Relaxed structures: TaTiSi2

The outermost plane of Ta on both faces of a (010) film of TaTiSi2 was replaced by V, Nb or Hf. The film has 16 atoms in its cell. They relaxed, at the in-plane lattice that an earlier step gave it.

A (010) film of TaTiSi2, about 10 Å thick (on the ordered crystal's own axes), relaxed in PBEsol:
16
Lattice="6.4204 0 0 0 3.6879 0 0 0 21.8357" pbc="T T F"
Si 0.303 1.844 6.361
Ta 2.143 0 6.713
Si 6.109 0 7.752
Ti 4.245 1.844 7.833
Si 2.919 0 9.031
Ti 1.14 1.844 9.009
Ta 5.319 0 10.257
Si 3.504 1.844 10.394
Si 0.293 1.844 11.441
Ta 2.109 0 11.579
Si 6.129 0 12.805
Ti 4.35 1.844 12.827
Ti 1.034 1.844 14.003
Si 2.899 0 14.084
Ta 5.354 0 15.122
Si 3.514 1.844 15.475

A (010) film of TaTiSi2, about 10 Å thick (on the ordered crystal's own axes), with V for the outermost Ta, spin-polarized, relaxed in PBEsol:
16
Lattice="6.4204 0 0 0 3.6879 0 0 0 22.1136" pbc="T T F"
Si 0.279 1.844 6.518
V 2.004 0 6.932
Si 6.13 0 7.932
Ti 4.345 1.844 8.011
Si 2.938 0 9.09
Ti 1.146 1.844 9.166
Ta 5.329 0 10.43
Si 3.51 1.844 10.503
Si 0.299 1.844 11.611
Ta 2.119 0 11.684
Ti 4.357 1.844 12.948
Si 6.148 0 13.024
Ti 1.135 1.844 14.103
Si 2.92 0 14.181
V 5.215 0 15.182
Si 3.489 1.844 15.595

A (010) film of TaTiSi2, about 10 Å thick (on the ordered crystal's own axes), with Nb for the outermost Ta, relaxed in PBEsol:
16
Lattice="6.4204 0 0 0 3.6879 0 0 0 22.1136" pbc="T T F"
Si 0.304 1.844 6.521
Nb 2.132 0 6.831
Si 6.114 0 7.901
Ti 4.268 1.844 7.99
Si 2.914 0 9.152
Ti 1.134 1.844 9.152
Ta 5.317 0 10.406
Si 3.5 1.844 10.527
Si 0.289 1.844 11.587
Ta 2.106 0 11.707
Si 6.125 0 12.962
Ti 4.345 1.844 12.961
Ti 1.058 1.844 14.124
Si 2.903 0 14.212
Nb 5.342 0 15.282
Si 3.514 1.844 15.593

A (010) film of TaTiSi2, about 10 Å thick (on the ordered crystal's own axes), with Hf for the outermost Ta, relaxed in PBEsol:
16
Lattice="6.4204 0 0 0 3.6879 0 0 0 22.1136" pbc="T T F"
Si 0.16 1.844 6.467
Hf 2.209 0 6.682
Si 6.139 0 7.904
Ti 4.3 1.844 8.027
Si 2.913 0 9.133
Ti 1.128 1.844 9.15
Ta 5.329 0 10.396
Si 3.503 1.844 10.529
Si 0.293 1.844 11.585
Ta 2.119 0 11.718
Si 6.123 0 12.981
Ti 4.339 1.844 12.963
Ti 1.09 1.844 14.087
Si 2.929 0 14.21
Hf 5.419 0 15.432
Si 3.37 1.844 15.647
